Computed properties of LaYV2O6 (P4/mmm)

This crystal was modelled from LaAlO3 (Pm-3m) by replacing 50% of the La by Y in an ordered pattern, then replacing Al by Fe, then replacing Fe by V.

We optimised the atoms and lattice with plane-wave PBE in VASP, keeping the symmetry. For comparison we relaxed it with the machine-learned potential PET-OMat-S.

Computing times, on virtual CPUs of a shared server
Method | k-points | One run
PBE (VASP) | 6×6×8 | 3.3 min on 4 CPUs
PET-OMat-S | n/a | under 1 s on 1 CPU
One run is the wall time to compute the 10-atom cell from scratch, at fixed geometry with those k-points, plus any analysis of its bands, orbitals and charges, which differs between methods.

A machine-learned potential finds that this structure, once disturbed, distorts and gains at least 180 meV per atom. The density of states is a broadened average over interpolated bands, and can be 20% or more from the value at the Fermi level itself. PBE often misses the gap of magnetic compounds like this one. The spins were started parallel, and another order may lie lower.

Method | Formation energy (eV/atom) | Spin moment per atom (μB) | Volume per atom (Å³) | Density of states at E_F (states/eV per atom)
PBE | −2.779 | 0.26 | 11.55 | 0.69
PET-OMat-S | n/a | n/a | 12.11 | n/a

It has no band gap in PBE, and the states at the Fermi level are mainly V d.

At 0 K, PET-OMat-S finds it unstable, with imaginary vibration at the zone centre (down to 254i cm⁻¹).

The crystal is tetragonal (P4/mmm). Its primitive cell in POSCAR format:
LaYV2O6
1.0
-5.4742 0 0
0 -5.4742 0
0 0 3.8547
O V Y La
6 2 1 1
Direct
0.7448 0.7552 0
0.2552 0.2448 0
0.7448 0.2448 0
0.2552 0.7552 0
0 0 0.5
0.5 0.5 0.5
0 0 0
0.5 0.5 0
0.5 0 0.5
0 0.5 0.5